Relaxed structures: ScBi

In ScBi, every Sc atom was replaced by Ti, Ga, Y or Lu. Each began in the structure of ScBi, and the atoms and the lattice relaxed within its symmetry.

ScBi (Pm-3m), unstable to distortion according to a learned potential, relaxed in LDA (GPAW):
{"group": "Pm-3m", "cell": {"a": 3.622}, "sites": [["Bi", "1b", 0.5, 0.5, 0.5], ["Sc", "1a", 0, 0, 0]]}

ScBi (Pm-3m), unstable to distortion according to a learned potential, relaxed in rMS-RPBEl (VASP):
{"group": "Pm-3m", "cell": {"a": 3.721}, "sites": [["Bi", "1b", 0.5, 0.5, 0.5], ["Sc", "1a", 0, 0, 0]]}

ScBi (Pm-3m), unstable to distortion according to a learned potential, relaxed in SCAN (GPAW):
{"group": "Pm-3m", "cell": {"a": 3.689}, "sites": [["Bi", "1b", 0.5, 0.5, 0.5], ["Sc", "1a", 0, 0, 0]]}

TiBi (Pm-3m), relaxed in r2SCAN (VASP):
{"group": "Pm-3m", "cell": {"a": 3.51}, "sites": [["Bi", "1b", 0.5, 0.5, 0.5], ["Ti", "1a", 0, 0, 0]]}

TiBi (Pm-3m), relaxed in PBEsol (VASP):
{"group": "Pm-3m", "cell": {"a": 3.473}, "sites": [["Bi", "1b", 0.5, 0.5, 0.5], ["Ti", "1a", 0, 0, 0]]}

TiBi (Pm-3m), relaxed in LDA (GPAW):
{"group": "Pm-3m", "cell": {"a": 3.436}, "sites": [["Bi", "1b", 0.5, 0.5, 0.5], ["Ti", "1a", 0, 0, 0]]}

TiBi (Pm-3m), relaxed in rMS-RPBEl (VASP):
{"group": "Pm-3m", "cell": {"a": 3.506}, "sites": [["Bi", "1b", 0.5, 0.5, 0.5], ["Ti", "1a", 0, 0, 0]]}

TiBi (Pm-3m), relaxed in SCAN (GPAW):
{"group": "Pm-3m", "cell": {"a": 3.483}, "sites": [["Bi", "1b", 0.5, 0.5, 0.5], ["Ti", "1a", 0, 0, 0]]}

GaBi (Pm-3m), unstable to distortion according to a learned potential, relaxed in r2SCAN (VASP):
{"group": "Pm-3m", "cell": {"a": 3.705}, "sites": [["Bi", "1b", 0.5, 0.5, 0.5], ["Ga", "1a", 0, 0, 0]]}

GaBi (Pm-3m), unstable to distortion according to a learned potential, relaxed in PBEsol (VASP):
{"group": "Pm-3m", "cell": {"a": 3.662}, "sites": [["Bi", "1b", 0.5, 0.5, 0.5], ["Ga", "1a", 0, 0, 0]]}

GaBi (Pm-3m), unstable to distortion according to a learned potential, relaxed in rMS-RPBEl (VASP):
{"group": "Pm-3m", "cell": {"a": 3.702}, "sites": [["Bi", "1b", 0.5, 0.5, 0.5], ["Ga", "1a", 0, 0, 0]]}

GaBi (Pm-3m), unstable to distortion according to a learned potential, relaxed in SCAN (GPAW):
{"group": "Pm-3m", "cell": {"a": 3.674}, "sites": [["Bi", "1b", 0.5, 0.5, 0.5], ["Ga", "1a", 0, 0, 0]]}

YBi (Pm-3m), unstable to distortion according to a learned potential, relaxed in LDA (GPAW):
{"group": "Pm-3m", "cell": {"a": 3.786}, "sites": [["Bi", "1b", 0.5, 0.5, 0.5], ["Y", "1a", 0, 0, 0]]}

YBi (Pm-3m), unstable to distortion according to a learned potential, relaxed in SCAN (GPAW):
{"group": "Pm-3m", "cell": {"a": 3.859}, "sites": [["Bi", "1b", 0.5, 0.5, 0.5], ["Y", "1a", 0, 0, 0]]}

LuBi (Pm-3m), unstable to distortion according to a learned potential, relaxed in r2SCAN (VASP):
{"group": "Pm-3m", "cell": {"a": 3.817}, "sites": [["Bi", "1b", 0.5, 0.5, 0.5], ["Lu", "1a", 0, 0, 0]]}

LuBi (Pm-3m), unstable to distortion according to a learned potential, relaxed in PBEsol (VASP):
{"group": "Pm-3m", "cell": {"a": 3.776}, "sites": [["Bi", "1b", 0.5, 0.5, 0.5], ["Lu", "1a", 0, 0, 0]]}

LuBi (Pm-3m), unstable to distortion according to a learned potential, relaxed in LDA (GPAW):
{"group": "Pm-3m", "cell": {"a": 3.725}, "sites": [["Bi", "1b", 0.5, 0.5, 0.5], ["Lu", "1a", 0, 0, 0]]}

LuBi (Pm-3m), unstable to distortion according to a learned potential, relaxed in rMS-RPBEl (VASP):
{"group": "Pm-3m", "cell": {"a": 3.801}, "sites": [["Bi", "1b", 0.5, 0.5, 0.5], ["Lu", "1a", 0, 0, 0]]}

LuBi (Pm-3m), unstable to distortion according to a learned potential, relaxed in SCAN (GPAW):
{"group": "Pm-3m", "cell": {"a": 3.776}, "sites": [["Bi", "1b", 0.5, 0.5, 0.5], ["Lu", "1a", 0, 0, 0]]}

YBi (Pm-3m), held on the lattice of ScBi, relaxed in r2SCAN (VASP):
{"group": "Pm-3m", "cell": {"a": 3.715}, "sites": [["Bi", "1b", 0.5, 0.5, 0.5], ["Y", "1a", 0, 0, 0]]}

YBi (Pm-3m), held on the lattice of ScBi, relaxed in PBEsol (VASP):
{"group": "Pm-3m", "cell": {"a": 3.667}, "sites": [["Bi", "1b", 0.5, 0.5, 0.5], ["Y", "1a", 0, 0, 0]]}

YBi (Pm-3m), held on the lattice of ScBi, relaxed in LDA (GPAW):
{"group": "Pm-3m", "cell": {"a": 3.622}, "sites": [["Bi", "1b", 0.5, 0.5, 0.5], ["Y", "1a", 0, 0, 0]]}

YBi (Pm-3m), held on the lattice of ScBi, relaxed in rMS-RPBEl (VASP):
{"group": "Pm-3m", "cell": {"a": 3.721}, "sites": [["Bi", "1b", 0.5, 0.5, 0.5], ["Y", "1a", 0, 0, 0]]}

YBi (Pm-3m), held on the lattice of ScBi, relaxed in SCAN (GPAW):
{"group": "Pm-3m", "cell": {"a": 3.689}, "sites": [["Bi", "1b", 0.5, 0.5, 0.5], ["Y", "1a", 0, 0, 0]]}
